Relaxed structures: Hg2Zn3S5

One point defect at a time was put into Hg2Zn3S5: S vacancy (site 2 of 5); S vacancy (site 3 of 5); S vacancy (site 4 of 5). The perfect cell has 30 atoms. Its lattice was held, and the atoms relaxed.

Hg2Zn3S5 (Cm), relaxed in r2SCAN:
{"group": "Cm", "cell": {"a": 6.808, "b": 3.931, "c": 16.584, "beta": 97.87}, "sites": [["Hg", "2a", 0.0023, 0, 0.0052], ["Hg", "2a", 0.2608, 0, 0.7844], ["S", "2a", 0.0862, 0, 0.2585], ["S", "2a", 0.1914, 0.5, 0.073], ["S", "2a", 0.2105, 0, 0.631], ["S", "2a", 0.4503, 0.5, 0.8529], ["S", "2a", 0.4815, 0, 0.4446], ["Zn", "2a", 0.029, 0.5, 0.5865], ["Zn", "2a", 0.1333, 0, 0.3999], ["Zn", "2a", 0.2381, 0.5, 0.2141]]}

A neutral S vacancy (site 2 of 5) in Hg2Zn3S5 (Cm), 30-atom cell, relaxed in r2SCAN:
29
Lattice="-5.8959 -3.404 0 0 -6.808 0 1.9653 1.1347 16.4278" pbc="T T T"
Hg -1.889 -3.36 0.096
S -3.903 -6.815 2.297
S 0.008 -6.781 2.297
S -1.996 -3.422 2.528
Hg 0.062 -2.233 3.476
Hg -4.003 -9 3.588
Hg -1.935 -5.774 3.588
S 0.077 -2.225 6.027
S -3.864 -9.022 6.111
S -1.884 -5.644 6.111
Zn -3.881 -4.51 6.826
Zn 0.077 -4.447 6.889
Zn -1.847 -1.114 6.889
S -3.844 -4.489 9.153
S 0.108 -4.396 9.236
S -1.788 -1.113 9.236
Zn -1.865 -5.603 9.826
Zn -3.819 -2.217 9.826
Zn 0.213 -2.146 10.409
S -4.032 -9.07 12.157
S -2.01 -5.764 12.157
Zn -4.22 -6.604 12.67
Zn 0.032 -0.353 12.67
Zn -2.448 -3.683 13.059
S 1.783 -3.396 15.047
S -0.084 -0.162 15.047
S -1.957 -3.399 15.237
Hg -2.057 -5.772 16.155
Hg 1.834 -5.704 16.155

A neutral S vacancy (site 2 of 5) in Hg2Zn3S5 (Cm), 30-atom cell, relaxed in PBEsol:
29
Lattice="-5.8597 -3.3831 0 0 -6.7662 0 1.9532 1.1277 16.2789" pbc="T T T"
Hg -1.885 -3.344 0.078
S -3.881 -6.772 2.282
S 0.008 -6.741 2.282
S -1.983 -3.401 2.5
Hg 0.056 -2.223 3.436
Hg -3.971 -8.951 3.543
Hg -1.924 -5.729 3.543
S 0.075 -2.212 5.965
S -3.842 -8.967 6.051
S -1.874 -5.61 6.051
Zn -3.857 -4.482 6.756
Zn 0.073 -4.421 6.818
Zn -1.839 -1.109 6.818
S -3.819 -4.46 9.076
S 0.111 -4.36 9.158
S -1.767 -1.107 9.158
Zn -1.848 -5.566 9.741
Zn -3.791 -2.2 9.741
Zn 0.212 -2.133 10.301
S -4.016 -9.007 12.056
S -1.995 -5.741 12.056
Zn -4.205 -6.55 12.554
Zn 0.038 -0.367 12.554
Zn -2.433 -3.66 12.941
S 1.779 -3.379 14.921
S -0.084 -0.153 14.921
S -1.945 -3.378 15.117
Hg -2.046 -5.735 16.017
Hg 1.823 -5.671 16.017

A neutral S vacancy (site 3 of 5) in Hg2Zn3S5 (Cm), 30-atom cell, relaxed in r2SCAN:
29
Lattice="-5.8959 -3.404 0 0 -6.808 0 1.9653 1.1347 16.4278" pbc="T T T"
S -3.808 -6.737 2.387
S -1.958 -3.379 2.46
S 0.025 -0.006 2.46
Hg -3.946 -8.977 3.572
Hg 0.08 -2.333 3.572
Hg -1.862 -5.613 3.703
S -3.847 -8.978 6.111
S 0.127 -2.247 6.111
S -1.754 -5.551 6.218
Zn -1.844 -7.861 6.735
Zn -3.799 -4.474 6.735
Zn 0.31 -4.36 7.407
S -3.98 -4.49 9.08
S -1.947 -1.202 9.08
Zn -4.119 -8.884 9.642
Zn 0.073 -2.529 9.642
Zn -2.408 -5.929 9.956
S -4.041 -9.075 12.017
S -0.053 -2.366 12.017
S -2.037 -5.715 12.176
Zn -2.055 -3.39 12.818
Zn -0.033 -0.085 12.818
Zn -4.045 -6.874 12.933
S -3.984 -6.839 15.237
S -2.018 -3.385 15.152
S -0.01 -0.055 15.152
Hg -1.971 -5.677 16.273
Hg -0.067 -2.298 16.394
Hg 1.907 1.091 16.394

A neutral S vacancy (site 3 of 5) in Hg2Zn3S5 (Cm), 30-atom cell, relaxed in PBEsol:
29
Lattice="-5.8597 -3.3831 0 0 -6.7662 0 1.9532 1.1277 16.2789" pbc="T T T"
S -3.781 -6.694 2.377
S -1.954 -3.357 2.441
S 0.023 -0.014 2.441
Hg -3.929 -8.926 3.533
Hg 0.072 -2.323 3.533
Hg -1.843 -5.575 3.66
S -3.824 -8.92 6.052
S 0.129 -2.235 6.052
S -1.73 -5.51 6.162
Zn -1.829 -7.809 6.672
Zn -3.771 -4.445 6.672
Zn 0.295 -4.341 7.314
S -3.967 -4.457 9
S -1.936 -1.207 9
Zn -4.111 -8.814 9.543
Zn 0.078 -2.537 9.543
Zn -2.399 -5.896 9.863
S -4.019 -9.019 11.91
S -0.054 -2.354 11.91
S -2.026 -5.68 12.078
Zn -2.046 -3.368 12.701
Zn -0.034 -0.087 12.701
Zn -4.02 -6.832 12.818
S -2.002 -3.363 15.029
S -0.007 -0.052 15.029
S -3.948 -6.79 15.117
Hg -1.947 -5.635 16.137
Hg -0.058 -2.281 16.24
Hg 1.902 1.091 16.24

A neutral S vacancy (site 4 of 5) in Hg2Zn3S5 (Cm), 30-atom cell, relaxed in r2SCAN:
29
Lattice="-5.8959 -3.404 0 0 -6.808 0 1.9653 1.1347 16.4278" pbc="T T T"
Hg -1.866 -3.347 0.021
S -4.227 -6.636 2.501
S -1.67 -3.234 2.523
S 0 -0.343 2.501
Hg -3.934 -9.075 2.761
Hg -1.965 -5.677 2.761
Hg 0.011 -2.263 5.048
S -3.931 -9.075 5.859
S -1.964 -5.675 5.859
Zn -2.342 -7.725 6.804
Zn 0 -4.973 6.804
Zn -3.569 -4.33 6.788
S -1.972 -7.941 9.061
S -3.929 -4.538 9.05
S -0.002 -4.545 9.061
Zn 0.001 -2.269 9.821
Zn -1.971 -5.673 9.872
Zn -3.933 -2.274 9.872
S 0.004 -2.267 12.135
S -1.972 -5.67 12.172
S -3.931 -2.277 12.172
Zn -3.937 -6.812 12.951
Zn -1.955 -3.398 12.953
Zn -0.006 -0.004 12.951
S -3.934 -6.874 15.249
S -0.059 -6.778 15.249
S -1.893 -3.362 15.25
Hg -2.053 -5.618 16.423
Hg -3.926 -2.373 16.423

A neutral S vacancy (site 4 of 5) in Hg2Zn3S5 (Cm), 30-atom cell, relaxed in PBEsol:
29
Lattice="-5.8597 -3.3831 0 0 -6.7662 0 1.9532 1.1277 16.2789" pbc="T T T"
Hg -3.999 -6.71 0.014
Hg -1.856 -3.327 0.026
Hg 0.002 -0.108 0.014
S -4.215 -6.589 2.509
S -1.646 -3.205 2.521
S -0.001 -0.356 2.509
Hg -3.908 -9.021 2.79
Hg -1.954 -5.64 2.79
Hg 0.004 -2.253 4.918
S -3.905 -9.019 5.771
S -1.95 -5.639 5.771
Zn -2.276 -7.706 6.7
Zn 0.001 -4.885 6.7
Zn -3.591 -4.328 6.687
S -3.907 -4.511 8.957
S -0.001 -4.511 8.967
S -1.954 -1.128 8.967
Zn 0.002 -2.254 9.729
Zn -1.957 -5.637 9.763
Zn -3.907 -2.259 9.763
S 0.005 -2.252 12.04
S -1.96 -5.635 12.065
S -3.907 -2.263 12.065
Zn -3.91 -6.772 12.84
Zn -0.007 -6.767 12.84
Zn -1.944 -3.378 12.842
S -3.909 -6.84 15.139
S -0.065 -6.731 15.139
S -1.883 -3.342 15.139
